Relaxed structures: Cu2Al3

One point defect at a time was put into Cu2Al3: Cu vacancy; Al-on-Cu antisite; N interstitial. The perfect cell has 35 atoms. Its lattice was held, and the atoms relaxed.

Cu2Al3 (P-1), relaxed in PBEsol:
{"group": "P-1", "cell": {"a": 2.801, "b": 4.715, "c": 5.813, "alpha": 73.11, "beta": 76.06, "gamma": 72.72}, "sites": [["Al", "1d", 0.5, 0, 0], ["Al", "2i", 0.3204, 0.5906, 0.768], ["Cu", "2i", 0.1047, 0.1813, 0.6082]]}

A neutral Cu vacancy in Cu2Al3 (P-1), 35-atom cell, relaxed in PBEsol:
34
Lattice="5.7843 0 5.5361 4.5016 7.0014 0.0416 -3.219 5.6011 5.453" pbc="T T T"
Al 2.124 5.577 1.263
Al 2.15 2.744 1.44
Cu -0.346 2.823 2.143
Cu 4.183 4.197 2.186
Cu 4.161 6.97 2.168
Cu 1.599 6.989 3.321
Cu 1.593 4.263 3.362
Cu 6.099 5.54 3.401
Al 3.624 2.788 4.215
Al -0.855 4.205 4.197
Al 3.654 5.622 4.244
Al 8.133 7 4.243
Al 3.656 8.406 4.209
Al 1.261 2.796 5.428
Al 1.279 5.611 5.507
Al 5.769 7.018 5.466
Al 1.286 8.398 5.486
Al 1.282 11.201 5.478
Al 5.836 1.4 5.584
Al 5.781 4.192 5.554
Al 3.408 4.22 6.792
Al 3.433 7.021 6.799
Al 7.908 8.396 6.789
Al 3.407 9.805 6.77
Al -1.07 5.632 6.868
Cu 1.011 7 7.642
Cu 5.461 5.623 7.653
Cu 5.465 8.414 7.665
Cu 5.468 11.169 7.669
Cu 2.904 5.627 8.864
Cu 2.901 8.422 8.873
Cu 7.372 9.786 8.864
Al 4.954 7.001 9.739
Al 4.943 9.785 9.776

A neutral Al-on-Cu antisite in Cu2Al3 (P-1), 35-atom cell, relaxed in PBEsol:
35
Lattice="5.7843 0 5.5361 4.5016 7.0014 0.0416 -3.219 5.6011 5.453" pbc="T T T"
Al 2.136 2.853 1.172
Al 2.15 5.606 1.305
Cu -0.303 2.795 2.141
Cu 4.167 4.177 2.198
Cu 4.201 7.002 2.177
Al 1.557 1.395 3.282
Cu 1.624 4.158 3.343
Cu 1.582 6.993 3.343
Cu 6.113 5.645 3.375
Al -0.842 4.175 4.188
Al 3.664 5.621 4.238
Al 3.693 2.828 4.316
Al 3.57 8.4 4.279
Al 8.197 6.984 4.358
Al 5.815 1.398 5.546
Al 5.784 4.223 5.526
Al 1.315 5.61 5.483
Al 1.267 8.387 5.496
Al 1.284 11.17 5.491
Al 5.788 6.993 5.591
Al 5.793 9.83 5.598
Al -1.065 5.537 6.613
Al 3.428 4.222 6.806
Al 3.404 7.008 6.805
Al 7.929 8.411 6.837
Al 3.405 9.778 6.801
Cu 5.481 5.577 7.685
Cu 0.904 7 7.664
Cu 5.469 8.407 7.689
Cu 5.458 11.246 7.695
Cu 2.877 5.609 8.851
Cu 2.864 8.402 8.852
Cu 7.36 9.807 8.882
Al 4.933 6.99 9.713
Al 4.917 9.808 9.721

A neutral N interstitial in Cu2Al3 (P-1), 35-atom cell, relaxed in PBEsol:
36
Lattice="5.7843 0 5.5361 4.5016 7.0014 0.0416 -3.219 5.6011 5.453" pbc="T T T"
Al 2.22 5.661 1.307
Al 2.206 2.791 1.606
Cu -0.277 2.794 2.153
Cu 4.249 4.295 2.221
Cu 4.249 7.049 2.192
Cu 1.691 7.043 3.331
Cu 1.631 1.256 3.387
Cu 1.628 4.322 3.392
Cu 6.157 5.553 3.429
Al 3.645 2.785 4.191
Al -0.801 4.221 4.228
Al 3.696 5.642 4.277
Al 8.21 6.957 4.313
Al 3.683 8.421 4.283
N -0.556 8.381 5.279
Al 1.324 2.805 5.446
Al 5.772 1.399 5.499
Al 5.76 4.176 5.518
Al 1.335 5.622 5.513
Al 1.342 11.205 5.498
Al 5.854 6.982 5.566
Al 1.325 8.405 5.551
Al 3.458 4.228 6.773
Al -1.018 5.511 6.774
Al 3.494 7.009 6.801
Al 7.967 8.427 6.795
Al 3.478 9.785 6.788
Cu 5.578 8.447 7.605
Cu 5.552 5.556 7.657
Cu 1.042 6.894 7.667
Cu 5.565 11.172 7.675
Cu 2.842 8.41 8.812
Cu 2.955 5.617 8.855
Cu 7.499 9.814 8.874
Al 4.972 6.986 9.597
Al 4.976 9.824 9.656
